Computed properties of TiRu7 (P-6m2)

TiRu7 was derived from MoRu7 (P-6m2; itself made from Ru by substitution) by replacing Mo by Ti.

Method
Structure relaxed by r2SCAN in a DFT program. Relaxed separately: the hybrid HSE06, PBEsol and the machine-learned potential SevenNet-0.

Computing times, on virtual CPUs of a shared AMD EPYC server
Method | k-points | One run
r2SCAN | 15×15×2 | 84 s on 1 CPU
PBEsol | 15×15×2 | 46 s on 1 CPU
r2SCAN+D3(BJ) | 15×15×2 | 38 s on 1 CPU
HSE06 | 12×12×2 | 45 s on 6 CPUs
SevenNet-0 | n/a | under 1 s on 1 CPU
One run is the wall time to compute the 8-atom cell from scratch, at fixed geometry with those k-points, plus any analysis of its bands, orbitals and charges, which differs between methods.

A machine-learned potential finds that this structure, once disturbed, distorts and gains at least 18 meV per atom. HSE06 tends to make a metal's bands too wide and its moments too large, so a GGA is often nearer to measurement. The density of states is a broadened average over interpolated bands, and can be 20% or more from the value at the Fermi level itself.

Structure
The crystal is hexagonal (P-6m2). Its primitive cell in extended XYZ format, in Å:
8
Lattice="2.721 0 0 -1.3605 2.3564 0 0 0 17.1947" pbc="T T T"
Ti 1.36 0.785 0
Ru 0 1.571 10.733
Ru 1.36 0.785 12.837
Ru 0 1.571 14.955
Ru 0 1.571 2.24
Ru 1.36 0.785 4.358
Ru 0 1.571 6.461
Ru 1.36 0.785 8.597

Properties
Property | Method and value
Formation energy (eV/atom) | r2SCAN gives −0.027, HSE06 gives −0.020, PBEsol gives −0.026, SevenNet-0 gives −0.029
Volume per atom (Å³) | r2SCAN gives 13.78, HSE06 gives 13.50, PBEsol gives 13.59, SevenNet-0 gives 14.31
Density of states at E_F (states/eV per atom) | r2SCAN gives 0.96, HSE06 gives 0.73, PBEsol gives 0.97
Highest phonon at Γ (cm⁻¹) | PBEsol gives 268, SevenNet-0 gives 235

It has no band gap in r2SCAN, and the states at the Fermi level are mainly Ru d and Ti d. It has none in HSE06 either.

Stability
At 0 K, PBEsol finds it unstable, with imaginary vibration at the zone centre (down to 77i cm⁻¹).